Relaxed structures from a DFT study of Ge on Ca's site in CaF2 (Fm-3m)

They can include metastable forms and reference structures, such as a clean host or a free molecule. Learned potentials proposed many of the starting structures, and made any amorphous part.

A periodic cell (Ca19F40Ge, charge +2), relaxed in r2SCAN:
60
Lattice="-2.7192 5.4383 8.1575 8.1575 5.4383 2.7192 -8.1575 5.4383 -2.7192" pbc="T T T"
F -7.279 6.656 -1.477
F -4.255 6.798 -1.368
F -4.087 4.058 -1.315
Ca -2.789 8.093 -0.078
Ca 0.006 5.434 0.003
Ca -2.746 2.776 0.111
Ca -5.365 5.443 0.09
F 1.536 9.807 1.045
F -0.876 9.958 0.953
F 1.332 4.011 1.341
F 3.993 4.095 1.341
F -6.792 6.834 1.257
F -4.078 4.112 1.397
F -1.356 4.259 1.414
F -4.063 6.797 1.422
F 1.432 6.856 1.376
F -1.352 7 1.384
F -3.914 9.506 1.354
Ca 2.757 5.423 2.716
Ca -5.426 8.157 2.708
Ca -2.784 10.99 2.722
Ca -0.104 2.796 2.788
Ca -2.711 5.476 2.79
Ca 0.032 8.123 2.751
F -1.395 9.524 3.88
F 3.976 6.806 4.05
F 1.35 9.528 3.967
F 1.429 4.093 4.076
F 1.344 6.801 4.053
F -6.934 9.486 4.079
F -4.145 9.543 4.07
F -4.154 12.222 4.081
F -1.357 4.095 4.228
F -4.075 6.818 4.233
F -1.333 6.833 4.198
F -1.387 12.225 4.16
F 6.572 7.044 4.295
Ca -2.72 8.266 5.335
Ca 0.095 5.443 5.38
Ca 2.715 8.165 5.422
Ca -5.51 10.842 5.436
Ge -10.511 10.863 5.448
Ca 0.006 10.904 5.378
Ca -2.833 13.513 5.417
F -1.347 9.467 6.712
F 1.347 9.524 6.73
F 4.097 9.519 6.736
F 1.394 12.197 6.735
F 1.348 6.813 6.778
F -4.073 9.321 6.811
F -4.149 12.056 6.823
F -1.352 12.286 6.832
F -1.847 15.07 6.937
F -1.183 6.466 7.128
F -3.596 6.331 7.23
Ca 0.049 8.245 8.117
Ca 2.72 10.769 8.118
Ca 0.14 13.469 8.17
F 3.835 9.259 9.341
F 1.577 12.228 9.499

A periodic cell (Ca19F40Ge), relaxed in r2SCAN:
60
Lattice="-2.7192 5.4383 8.1575 8.1575 5.4383 2.7192 -8.1575 5.4383 -2.7192" pbc="T T T"
F -4.089 4.079 -1.359
F -4.091 6.798 -1.358
F -6.803 6.808 -1.349
Ca -2.736 2.723 0
Ca -5.454 5.438 0
Ca -0.012 5.438 -0.001
Ca -2.736 8.155 0
F -4.093 4.079 1.361
F -1.375 4.079 1.358
F 1.347 4.081 1.359
F 4.068 4.08 1.36
F -6.812 6.799 1.362
F -4.092 6.799 1.361
F -1.374 6.798 1.359
F 1.347 6.795 1.359
F 4.069 6.798 1.36
F -4.089 9.518 1.361
F -1.374 9.518 1.358
F 1.358 9.505 1.372
Ca -0.01 2.721 2.719
Ca -2.734 5.439 2.721
Ca 2.706 5.439 2.72
Ge 8.12 5.443 2.718
Ca -5.453 8.158 2.719
Ca -0.01 8.158 2.719
Ca -2.735 10.877 2.722
F -1.372 4.08 4.075
F 1.349 4.079 4.078
F -4.094 6.8 4.081
F -1.371 6.798 4.077
F 1.35 6.799 4.078
F 4.07 6.799 4.08
F 6.786 6.797 4.076
F -9.52 9.507 4.066
F -6.809 9.517 4.078
F -4.093 9.518 4.079
F -1.374 9.517 4.076
F 1.345 9.518 4.083
F -4.094 12.236 4.079
F -1.374 12.238 4.076
Ca -0.012 5.438 5.438
Ca -2.73 8.158 5.437
Ca 2.705 8.158 5.438
Ca -5.453 10.877 5.438
Ca -0.015 10.877 5.437
Ca -2.731 13.597 5.438
F -4.091 6.795 6.801
F -1.366 6.806 6.788
F 1.347 6.799 6.797
F -4.093 9.515 6.796
F -1.373 9.518 6.797
F 1.345 9.518 6.8
F 4.063 9.517 6.799
F -4.094 12.238 6.797
F -1.374 12.235 6.797
F 1.345 12.236 6.799
Ca -0.016 8.156 8.158
Ca 2.702 10.877 8.154
Ca -0.015 13.598 8.158
F 4.064 9.52 9.517

A periodic cell (Ca19F40Ge, charge -2), relaxed in r2SCAN:
60
Lattice="-2.7192 5.4383 8.1575 8.1575 5.4383 2.7192 -8.1575 5.4383 -2.7192" pbc="T T T"
F -6.755 6.836 -1.264
F -4.071 6.763 -1.343
Ca -2.739 2.68 0.027
Ca -5.451 5.426 0.011
Ca -2.733 8.165 -0.005
Ca -0.044 5.441 0.054
F -4.129 4.031 1.341
F -1.409 6.739 1.328
F 1.302 4.043 1.409
F -1.402 4.091 1.368
F 3.997 4.056 1.365
F 1.316 6.748 1.372
F -6.809 6.789 1.413
F -4.114 6.788 1.374
F 4.037 6.775 1.379
F -4.19 9.505 1.358
F 1.52 9.362 1.527
F -1.611 9.28 1.592
Ca -2.786 5.397 2.689
Ca 2.671 5.395 2.714
Ca -2.728 10.875 2.706
Ca -0.032 2.708 2.774
Ca -5.465 8.151 2.756
Ca -0.038 8.176 2.773
F -1.468 6.714 3.952
F 1.371 6.752 4.025
F -9.464 9.471 4.029
F -1.405 4.077 4.082
F 1.295 4.079 4.139
F -4.111 6.775 4.092
F 4.01 6.768 4.082
F -6.793 9.481 4.12
F -4.065 9.476 4.093
F -1.405 9.6 4.131
F 1.357 9.553 4.134
F -4.052 12.22 4.083
F 6.667 6.946 4.228
F -1.342 12.228 4.158
Ca -2.731 13.582 5.442
Ca -0.04 5.55 5.471
Ca -2.586 8.116 5.489
Ca 2.625 8.114 5.459
Ca -5.379 10.803 5.48
Ca -0.021 10.822 5.502
F -0.25 7.874 5.721
F 4.05 9.49 6.734
F -4.151 6.819 6.767
F -6.738 9.5 6.812
F -4.045 9.456 6.829
F -4.072 12.172 6.801
F 1.335 12.218 6.833
F -1.379 12.255 6.838
F 1.494 6.669 6.9
F 1.403 9.536 6.871
F -1.415 9.632 6.938
Ge -2.417 5.741 7.867
Ca -0.032 8.098 8.065
Ca 2.711 10.862 8.184
Ca -0.024 13.587 8.186
F 3.932 9.364 9.349

A periodic cell (Ca19F40Ge, charge -4), relaxed in r2SCAN:
60
Lattice="-2.7192 5.4383 8.1575 8.1575 5.4383 2.7192 -8.1575 5.4383 -2.7192" pbc="T T T"
F -6.577 6.95 -1.184
Ca -2.669 2.598 -0.115
Ca -5.4 5.44 -0.008
Ca -2.716 8.293 0.091
F -1.326 6.705 1.189
F -4.034 4.04 1.28
F -1.306 4.082 1.289
F -4.097 6.772 1.308
F 1.34 4.104 1.411
F 3.956 4.092 1.375
F -6.742 6.815 1.448
F 1.255 6.784 1.407
F 3.821 6.813 1.39
F -4.357 9.531 1.362
F 1.618 9.311 1.61
F -2.332 8.555 2.346
Ca -2.657 5.418 2.591
Ca -2.707 10.776 2.588
Ca 0.052 2.7 2.737
Ge 7.086 5.43 2.706
Ca 2.644 5.471 2.747
Ca -0.095 8.232 2.668
Ca -5.353 8.115 2.827
F -9.324 9.378 3.883
F -1.342 4.071 3.98
F -3.977 6.631 3.951
F -1.308 6.703 3.985
F -3.984 12.211 4.03
F 1.284 4.083 4.124
F 3.98 6.807 4.094
F 1.317 6.869 4.101
F -6.706 9.557 4.08
F -4.018 9.563 4.087
F 1.418 9.573 4.178
F -1.254 12.208 4.177
F -1.243 9.537 4.284
F 6.612 7.05 4.375
Ca 0.012 5.456 5.445
Ca -2.741 8.076 5.401
Ca 2.765 8.172 5.447
Ca -2.65 13.584 5.388
Ca -5.314 10.857 5.467
Ca 0.069 10.88 5.521
F -5.022 7.773 5.788
F -1.07 7.057 6.55
F 4.187 9.469 6.655
F -3.944 12.181 6.73
F 1.505 6.775 6.823
F -6.7 9.608 6.793
F -3.866 9.578 6.82
F 1.361 12.238 6.816
F -6.653 12.264 6.789
F 1.473 9.517 6.865
F -1.218 9.591 6.916
F -1.291 12.241 6.859
Ca 0.05 8.128 8.172
Ca -2.639 10.878 8.151
Ca 0.023 13.677 8.158
Ca 2.725 10.98 8.304
F 3.873 9.226 9.189

A periodic cell (Ca19F40Ge, charge -3, atomic moments summing to 0.5 μB), relaxed in r2SCAN:
60
Lattice="-2.7192 5.4383 8.1575 8.1575 5.4383 2.7192 -8.1575 5.4383 -2.7192" pbc="T T T"
F -6.656 6.906 -1.243
Ca -2.674 2.672 -0.119
Ca -5.427 5.444 -0.019
Ca -2.711 8.216 0.076
F -1.31 6.686 1.213
F -4.036 4.043 1.288
F -1.301 4.057 1.304
F -4.095 6.771 1.299
F -4.285 9.555 1.332
F 1.364 4.096 1.403
F 4.026 4.11 1.379
F -6.752 6.814 1.423
F 1.291 6.794 1.393
F 3.879 6.786 1.409
F 1.544 9.351 1.553
F -2.287 8.576 2.314
Ca -2.656 5.415 2.608
Ca 0.052 2.707 2.74
Ge 7.141 5.412 2.716
Ca 2.651 5.465 2.746
Ca -0.074 8.201 2.701
Ca -2.688 10.784 2.67
Ca -5.36 8.136 2.793
F -3.976 6.655 3.934
F -1.343 4.065 4.007
F -1.308 6.71 4.016
F -9.398 9.423 3.956
F -3.999 12.216 4.045
F 1.308 4.081 4.129
F 1.338 6.848 4.104
F 4.047 6.792 4.081
F -6.729 9.547 4.084
F -4.035 9.567 4.082
F -1.284 12.203 4.145
F 1.408 9.553 4.154
F 6.662 6.987 4.303
F -1.256 9.554 4.273
Ca -2.739 8.104 5.395
Ca 2.772 8.162 5.435
Ca -2.655 13.587 5.401
Ca 0.002 5.447 5.472
Ca -5.344 10.86 5.467
Ca 0.072 10.887 5.504
F -4.983 7.742 5.819
F -1.147 7.009 6.613
F 4.159 9.485 6.692
F 1.481 6.784 6.819
F 1.455 9.516 6.845
F -6.726 9.597 6.799
F -3.89 9.606 6.833
F -3.981 12.22 6.756
F -1.299 12.245 6.839
F 1.364 12.242 6.803
F -6.687 12.259 6.792
F -1.232 9.578 6.896
Ca 0.048 8.133 8.182
Ca -2.635 10.88 8.152
Ca 2.735 10.973 8.207
Ca 0.027 13.664 8.168
F 3.925 9.302 9.255

A periodic cell (Ca19F40Ge, charge -1, atomic moments summing to 0.5 μB), relaxed in r2SCAN:
60
Lattice="-2.7192 5.4383 8.1575 8.1575 5.4383 2.7192 -8.1575 5.4383 -2.7192" pbc="T T T"
F -4.083 6.793 -1.361
F -6.766 6.784 -1.32
Ge -0.01 0.044 0.019
Ca -2.739 2.712 -0.019
Ca -5.44 5.424 0.012
Ca -0.014 5.437 0
Ca -2.744 8.156 0.004
F -4.094 4.072 1.345
F -1.389 6.692 1.293
F -4.103 6.8 1.348
F -4.22 9.541 1.343
F -1.38 4.023 1.36
F 1.333 4.051 1.377
F 4.045 4.09 1.361
F -6.809 6.796 1.375
F 1.306 6.762 1.355
F 3.99 6.794 1.373
F 1.52 9.394 1.499
F -1.704 9.212 1.665
Ca -0.021 2.696 2.714
Ca -2.731 5.432 2.693
Ca 2.67 5.437 2.712
Ca -5.455 8.16 2.715
Ca -0.031 8.165 2.717
Ca -2.744 10.857 2.735
F -4.093 6.79 4.03
F -1.393 6.772 3.967
F -1.385 4.074 4.077
F 1.297 4.067 4.072
F 1.35 6.803 4.079
F 4.058 6.8 4.085
F 6.749 6.778 4.071
F -9.485 9.548 4.079
F -6.795 9.513 4.073
F -4.091 9.513 4.077
F 1.347 9.526 4.133
F -4.038 12.249 4.087
F -1.36 12.242 4.078
F -1.356 9.542 4.188
Ca 0.003 5.454 5.423
Ca -2.713 8.148 5.442
Ca 2.712 8.152 5.444
Ca -5.414 10.878 5.445
Ca -0.017 10.884 5.463
Ca -2.729 13.631 5.457
F -1.026 7.109 6.481
F -4.266 6.909 6.667
F 1.48 6.773 6.818
F -6.738 9.527 6.783
F -4.053 9.544 6.801
F 1.358 9.512 6.811
F 4.064 9.521 6.775
F 1.346 12.24 6.808
F -4.082 12.252 6.782
F -1.369 12.294 6.796
F -1.357 9.625 6.863
Ca 0.001 8.163 8.149
Ca 2.695 10.885 8.149
Ca -0.014 13.61 8.169
F 4.001 9.51 9.468

A periodic cell (Ca19F40Ge, charge +1, atomic moments summing to 0.9 μB), relaxed in r2SCAN:
60
Lattice="-2.7192 5.4383 8.1575 8.1575 5.4383 2.7192 -8.1575 5.4383 -2.7192" pbc="T T T"
F -6.963 6.65 -1.505
F -4.15 6.807 -1.351
F -4.097 4.072 -1.342
Ca -2.709 2.72 0.043
Ca -5.423 5.428 0.019
Ca 0.001 5.439 0.002
Ca -2.722 8.154 -0.025
F -1.193 9.719 1.175
F -6.791 6.817 1.294
F 1.323 9.581 1.279
F 1.359 4.022 1.354
F -4.071 4.083 1.367
F -1.356 4.144 1.393
F -4.071 6.79 1.383
F 1.397 6.792 1.363
F -1.348 6.887 1.367
F -4.007 9.505 1.363
Ca -0.03 2.744 2.743
Ca 2.748 5.427 2.718
Ca -2.714 5.46 2.748
Ca -5.43 8.159 2.72
Ca 0.026 8.164 2.711
Ca -2.72 10.911 2.711
F -1.371 9.509 4.002
F 1.386 4.096 4.08
F -1.339 6.81 4.105
F 1.359 6.801 4.067
F 4.067 6.796 4.074
F 6.791 6.858 4.123
F -6.867 9.501 4.073
F -4.094 9.526 4.083
F 1.363 9.522 4.051
F -4.102 12.23 4.081
F -1.372 12.237 4.099
F -1.351 4.075 4.157
F -4.078 6.809 4.156
F -9.686 9.672 4.224
Ca 0.02 5.454 5.429
Ca -2.707 8.171 5.426
Ca 2.717 8.157 5.433
Ge -10.777 10.879 5.436
Ca -5.468 10.852 5.439
Ca 0.003 10.891 5.41
Ca -2.761 13.572 5.435
F 1.336 6.796 6.798
F -4.082 9.429 6.805
F -1.355 9.526 6.764
F 1.356 9.516 6.783
F 4.084 9.518 6.78
F -4.111 12.171 6.802
F 1.365 12.221 6.775
F -1.362 12.293 6.804
F -1.409 6.737 6.872
F -3.913 6.594 6.989
Ca 0.006 8.177 8.136
Ca 2.732 10.84 8.158
Ca 0.031 13.569 8.17
F 1.349 9.514 9.503
F 4.064 9.458 9.488
F 1.44 12.243 9.502

A periodic cell (Ca19F40Ge, charge +2), relaxed in r2SCAN:
60
Lattice="-2.7192 5.4383 8.1575 8.1575 5.4383 2.7192 -8.1575 5.4383 -2.7192" pbc="T T T"
F -4.243 4.087 -1.346
F -4.034 6.791 -1.343
F -6.6 7.097 -1.155
Ca -2.806 2.83 -0.061
Ca -0.033 5.482 0.022
Ca -2.793 8.066 0.045
Ge -0.034 10.481 0.027
Ca -5.439 5.545 0.072
F -1.022 9.267 1.065
F 1.231 10.03 1.232
F -1.387 3.905 1.429
F -4.12 4.123 1.423
F 1.376 4.287 1.366
F -4.103 6.818 1.403
F 3.977 6.791 1.385
F 1.281 6.998 1.359
F -3.982 9.523 1.378
F -1.414 6.7 1.489
F -6.857 6.789 1.451
Ca -5.467 8.139 2.741
Ca 0.097 2.787 2.766
Ca -2.753 5.38 2.803
Ca 2.775 5.459 2.752
Ca -2.822 10.873 2.766
Ca -0.051 8.033 2.859
F 7.202 6.266 3.691
F -1.402 12.25 3.88
F -4.078 6.788 4.029
F -1.444 9.509 3.968
F 1.324 9.478 3.99
F 1.42 4.104 4.109
F 1.408 6.765 4.114
F 4.21 6.851 4.102
F -6.96 9.521 4.1
F -4.2 9.544 4.087
F -4.183 12.202 4.083
F -1.332 4.07 4.234
F -1.374 6.811 4.319
Ca -2.726 13.466 5.341
Ca 0.05 5.439 5.431
Ca -2.875 8.231 5.428
Ca -0.025 10.816 5.396
Ca -5.552 10.895 5.446
Ca 2.689 8.196 5.46
F -4.33 7.1 6.633
F -1.363 12.136 6.711
F 1.173 6.85 6.819
F -1.39 9.339 6.772
F 1.343 9.562 6.778
F -4.155 9.727 6.832
F 1.324 12.256 6.797
F -4.059 12.44 6.843
F 4.058 9.478 6.933
F -1.821 6.252 7.23
F -1.777 14.691 7.153
Ca 2.663 10.986 8.128
Ca 0.015 13.504 8.158
Ca 0.03 8.266 8.259
F 1.464 9.524 9.545
F 4.136 10.036 9.699

A periodic cell (Ca19F40Ge, charge -1, atomic moments summing to 0.5 μB), relaxed in r2SCAN:
60
Lattice="-2.7192 5.4383 8.1575 8.1575 5.4383 2.7192 -8.1575 5.4383 -2.7192" pbc="T T T"
F -6.659 6.93 -1.317
Ca -2.752 2.722 -0.051
Ca -2.748 8.128 -0.052
Ca -5.428 5.428 0.009
Ca -0.003 5.425 0
Ge -0.006 10.86 0.789
F -4.091 4.069 1.332
F -1.373 4.084 1.337
F -4.09 6.783 1.332
F -1.375 6.771 1.338
F 1.327 4.086 1.366
F 4.019 4.077 1.361
F -6.79 6.794 1.372
F 1.327 6.77 1.369
F 4.018 6.771 1.361
F -1.504 9.372 1.403
F 1.482 9.37 1.39
F -4.119 9.512 1.359
Ca -0.016 2.735 2.745
Ca -2.72 5.424 2.691
Ca 2.685 5.425 2.719
Ca -5.426 8.143 2.718
Ca -0.016 8.111 2.747
Ca -2.738 10.864 2.751
F -1.373 4.082 4.04
F -4.066 6.778 4.028
F -1.374 6.765 4.043
F -9.38 9.379 3.979
F 1.341 4.063 4.093
F 1.335 6.784 4.094
F 4.03 6.777 4.077
F 6.635 6.927 4.133
F -6.731 9.505 4.08
F -4.056 9.498 4.081
F -1.363 9.489 4.104
F 1.368 9.492 4.087
F -4.057 12.229 4.08
F -1.364 12.235 4.108
Ca 2.731 8.143 5.436
Ca -5.411 10.863 5.437
Ca -0.001 10.864 5.425
Ca -0.022 5.422 5.476
Ca -2.718 8.105 5.475
Ca -2.715 13.62 5.475
F -4.218 6.905 6.691
F -1.224 6.905 6.697
F 4.09 9.508 6.747
F 1.426 6.783 6.798
F -6.784 9.519 6.771
F -4.065 9.533 6.796
F -1.354 9.54 6.804
F 1.377 9.513 6.779
F -6.775 12.205 6.771
F -4.061 12.194 6.794
F -1.353 12.182 6.806
F 1.378 12.214 6.782
Ca 0.024 8.175 8.11
Ca 0.021 13.549 8.11
Ca 2.744 10.863 8.172
F 3.942 9.384 9.409

A periodic cell (Ca19F40Ge, charge -1, atomic moments summing to 0.5 μB), relaxed in r2SCAN:
60
Lattice="-2.7192 5.4383 8.1575 8.1575 5.4383 2.7192 -8.1575 5.4383 -2.7192" pbc="T T T"
F -6.478 7.065 -1.092
Ca -2.721 2.72 0.003
Ca -5.401 5.459 0.013
Ca -2.712 8.156 -0.028
Ge 0.015 10.831 0.051
F -4.067 4.076 1.334
F -1.361 4.161 1.313
F -1.374 9.579 1.342
F 1.415 9.56 1.333
F 3.987 4.1 1.378
F 1.318 4.168 1.358
F -4.057 6.797 1.357
F 4.082 6.793 1.367
F -1.345 6.862 1.36
F 1.37 6.857 1.37
F -4.062 9.512 1.368
F -6.785 6.771 1.458
Ca 0.013 2.707 2.71
Ca -2.69 5.442 2.699
Ca 2.699 5.445 2.715
Ca -5.408 8.151 2.725
Ca 0.013 8.185 2.708
Ca -2.719 10.893 2.74
F -9.243 9.309 3.87
F -1.34 4.096 4
F 1.389 4.069 4.087
F -4.055 6.794 4.081
F -1.345 6.798 4.073
F 1.332 6.813 4.067
F 3.99 6.778 4.075
F -6.67 9.52 4.09
F -4.011 9.496 4.091
F -1.33 9.504 4.078
F 1.384 9.514 4.06
F -4.05 12.241 4.077
F -1.327 12.214 4.151
F 6.556 7.003 4.284
Ca 0.042 5.422 5.429
Ca 2.739 8.159 5.434
Ca -5.374 10.865 5.441
Ca -2.682 13.603 5.445
Ca -2.688 8.102 5.472
Ca 0.014 10.865 5.456
F 4.116 9.534 6.7
F -4.12 6.767 6.804
F -1.268 6.765 6.797
F 1.413 6.789 6.784
F -6.775 9.523 6.791
F -4.049 9.461 6.787
F -1.337 9.469 6.8
F 1.383 9.508 6.79
F -3.998 12.146 6.803
F -6.665 12.215 6.77
F -1.312 12.156 6.84
F 1.392 12.232 6.822
Ca 2.727 10.854 8.148
Ca 0.044 13.59 8.143
Ca 0.031 8.149 8.169
Ca -2.698 10.878 8.154
F 3.804 9.251 9.243

A periodic cell (Ca19F40Ge, charge -3, atomic moments summing to 0.5 μB), relaxed in r2SCAN:
60
Lattice="-2.7192 5.4383 8.1575 8.1575 5.4383 2.7192 -8.1575 5.4383 -2.7192" pbc="T T T"
Ca -5.529 5.432 -0.093
Ca -2.708 8.181 -0.062
Ca -2.672 2.691 -0.033
Ge 0.426 0.725 0.47
F -1.314 4.196 1.234
F -4.088 4.081 1.254
F -4.07 6.788 1.25
F -1.351 6.773 1.256
F -4.156 9.52 1.289
F 1.36 4.008 1.37
F 1.294 6.69 1.375
F -6.695 6.865 1.381
F -1.622 9.262 1.523
F 1.654 9.155 1.589
F -0.064 11.096 2.486
Ca -2.698 5.421 2.588
Ca -0.051 2.649 2.725
Ca 2.658 5.413 2.677
Ca -5.379 8.183 2.669
Ca -0.016 8.221 2.693
Ca -2.547 10.905 2.718
F -4.046 6.777 3.905
F -1.385 6.788 3.945
F -9.323 9.38 3.896
F -1.372 4.128 3.99
F 3.925 6.73 3.976
F -6.69 9.529 4.038
F -4.013 9.538 4.007
F 1.318 4.075 4.067
F 1.299 6.81 4.069
F -4.036 12.24 4.053
F -1.335 9.491 4.187
F 1.41 9.515 4.172
F -1.334 12.275 4.343
F 6.081 7.488 4.746
Ca -0.006 5.432 5.401
Ca -2.722 8.147 5.386
Ca 2.78 8.128 5.376
Ca -5.377 10.891 5.399
Ca 0.053 10.882 5.415
Ca -2.708 13.665 5.441
F -4.379 7.073 6.408
F -1.192 6.969 6.517
F -6.671 9.538 6.737
F 4.095 9.536 6.685
F -3.996 9.59 6.72
F -6.748 12.242 6.747
F -4.026 12.227 6.747
F 1.442 6.782 6.758
F 1.398 9.49 6.783
F -1.301 9.557 6.808
F 1.408 12.249 6.758
F -1.3 12.21 6.877
Ca -0.005 8.117 8.119
Ca -2.676 10.871 8.118
Ca 2.722 10.862 8.115
Ca 0.042 13.615 8.121
F 3.924 9.402 9.324
F 1.295 9.518 9.472
F 1.265 12.2 9.476

A periodic cell (Ca19F40Ge, charge -4), relaxed in r2SCAN:
60
Lattice="-2.7192 5.4383 8.1575 8.1575 5.4383 2.7192 -8.1575 5.4383 -2.7192" pbc="T T T"
F -6.316 7.123 -1.006
Ca -5.329 5.441 0.025
Ca -2.596 8.3 -0.021
Ca -2.795 2.485 0.091
Ge -0.458 10.451 0.699
F -1.526 4.22 0.986
F -4.145 4.01 1.311
F -4.001 6.775 1.334
F 3.836 4.063 1.366
F -1.352 6.849 1.376
F 1.322 6.785 1.405
F 3.87 6.792 1.378
F -4.102 9.401 1.407
F 1.114 4.123 1.504
F -6.724 6.686 1.503
F 1.691 9.375 1.596
Ca -2.643 5.36 2.606
Ca -0.021 2.457 2.697
Ca 0.01 8.233 2.699
Ca -2.677 10.895 2.653
Ca 2.632 5.353 2.755
F 5.613 5.489 2.816
Ca -5.379 8.082 2.759
F -9.207 9.272 3.776
F -1.219 4.091 3.902
F -4.036 6.668 4.003
F -1.364 6.754 3.995
F -3.989 9.435 4.011
F 3.788 6.678 4.145
F 1.281 6.782 4.089
F -6.654 9.509 4.127
F -4.012 12.179 4.129
F 1.398 3.959 4.158
F -1.328 9.469 4.207
F 1.382 9.464 4.207
F -1.263 12.15 4.309
F 5.955 7.622 4.935
Ca 0.041 5.393 5.397
Ca -2.642 8.077 5.435
Ca -2.672 13.596 5.424
Ca 2.793 8.14 5.501
Ca -5.27 10.829 5.468
Ca 0.057 10.811 5.529
F -4.386 7.214 6.465
F -1.107 6.904 6.61
F 4.248 9.486 6.627
F -3.74 9.66 6.596
F 1.494 6.724 6.795
F -6.582 9.472 6.81
F -6.577 12.176 6.776
F 1.484 9.501 6.863
F -3.942 12.207 6.851
F -1.261 12.165 6.888
F 1.405 12.229 6.877
F -1.183 9.506 6.954
Ca 0.105 8.042 8.146
Ca -2.67 10.897 8.169
Ca -0.002 13.636 8.163
Ca 2.687 10.919 8.338
F 3.554 9.02 8.889

A periodic cell (Ca19F40Ge, charge -2), relaxed in r2SCAN:
60
Lattice="-2.7192 5.4383 8.1575 8.1575 5.4383 2.7192 -8.1575 5.4383 -2.7192" pbc="T T T"
F -6.576 7.007 -1.282
Ca -2.767 2.727 -0.067
Ca -2.766 8.121 -0.069
Ca -5.493 5.426 0.01
Ca 0.002 5.425 0.004
Ge -0.014 10.866 1.077
F -4.098 4.068 1.313
F -1.379 4.096 1.313
F -4.097 6.781 1.313
F -1.379 6.756 1.313
F -4.15 9.518 1.349
F 1.31 4.096 1.372
F 3.993 4.084 1.359
F -6.762 6.821 1.437
F 1.311 6.758 1.373
F 3.992 6.766 1.359
F -1.601 9.288 1.437
F 1.573 9.289 1.427
Ca -0.017 2.669 2.743
Ca -2.716 5.424 2.664
Ca 2.666 5.425 2.721
Ca -5.406 8.161 2.72
Ca -0.018 8.18 2.742
Ca -2.672 10.862 2.756
F -9.327 9.343 3.911
F -1.377 4.083 4.005
F -4.064 6.772 4.001
F -1.378 6.766 4.005
F 1.326 4.058 4.087
F 1.324 6.791 4.086
F 4.004 6.769 4.068
F -6.709 9.513 4.068
F -4.038 9.497 4.077
F -4.038 12.228 4.077
F 6.547 7.006 4.166
F -1.386 9.46 4.174
F 1.397 9.465 4.154
F -1.385 12.264 4.177
Ca -0.018 5.425 5.446
Ca 2.751 8.126 5.439
Ca -5.394 10.863 5.427
Ca 0.001 10.862 5.402
Ca -2.72 8.088 5.478
Ca -2.72 13.636 5.476
F -4.281 6.946 6.624
F -1.169 6.943 6.63
F -6.753 9.527 6.749
F 4.093 9.515 6.721
F -6.75 12.197 6.747
F 1.449 6.776 6.787
F -4.047 9.538 6.787
F -1.346 9.548 6.822
F 1.387 9.514 6.788
F -4.045 12.187 6.786
F -1.345 12.177 6.823
F 1.387 12.215 6.789
Ca 0.031 8.172 8.096
Ca 0.03 13.555 8.096
Ca 2.732 10.864 8.161
F 3.879 9.342 9.343

A periodic cell (Ca19F40Ge, charge +1, atomic moments summing to 1 μB), relaxed in r2SCAN:
60
Lattice="-2.7192 5.4383 8.1575 8.1575 5.4383 2.7192 -8.1575 5.4383 -2.7192" pbc="T T T"
F -6.905 6.682 -1.457
F -4.125 4.056 -1.343
F -4.124 6.794 -1.343
Ca -2.723 2.712 0.011
Ca -5.434 5.425 0.011
Ca -0.003 5.426 0.004
Ca -2.723 8.138 0.011
Ge -0.001 10.862 0.028
F -6.798 6.79 1.324
F -1.255 9.604 1.262
F 1.252 9.606 1.26
F -1.359 4.045 1.383
F 1.375 4.046 1.362
F -4.077 4.072 1.38
F -4.078 6.78 1.38
F -1.36 6.805 1.383
F 1.375 6.805 1.363
F -4.04 9.497 1.366
Ca 0.003 2.718 2.726
Ca -2.718 5.425 2.75
Ca 2.744 5.425 2.725
Ca -5.439 8.149 2.725
Ca 0.004 8.133 2.726
Ca -2.734 10.862 2.725
F 6.903 6.682 3.982
F -1.374 9.496 4.04
F 1.36 9.5 4.043
F -1.373 12.23 4.039
F -1.35 4.057 4.125
F 1.373 4.07 4.077
F -4.083 6.791 4.12
F -1.349 6.792 4.125
F 1.373 6.781 4.077
F 4.118 6.793 4.086
F -6.839 9.497 4.083
F -4.095 9.509 4.092
F -4.096 12.218 4.089
F -9.616 9.594 4.181
Ca 0.005 5.424 5.444
Ca -2.729 8.15 5.445
Ca 2.717 8.141 5.444
Ca -5.467 10.864 5.444
Ca -0.007 10.863 5.42
Ca -2.729 13.575 5.444
F 1.318 6.792 6.802
F -4.103 9.486 6.806
F -1.367 9.485 6.784
F 1.352 9.509 6.785
F 4.075 9.498 6.839
F -4.102 12.241 6.807
F -1.365 12.241 6.784
F 1.354 12.219 6.785
F -3.989 6.695 6.898
F -1.461 6.69 6.902
Ca -0.003 8.153 8.154
Ca 2.718 10.862 8.158
Ca -0.002 13.573 8.153
F 1.395 9.496 9.509
F 1.395 12.23 9.509
F 4.169 9.592 9.618
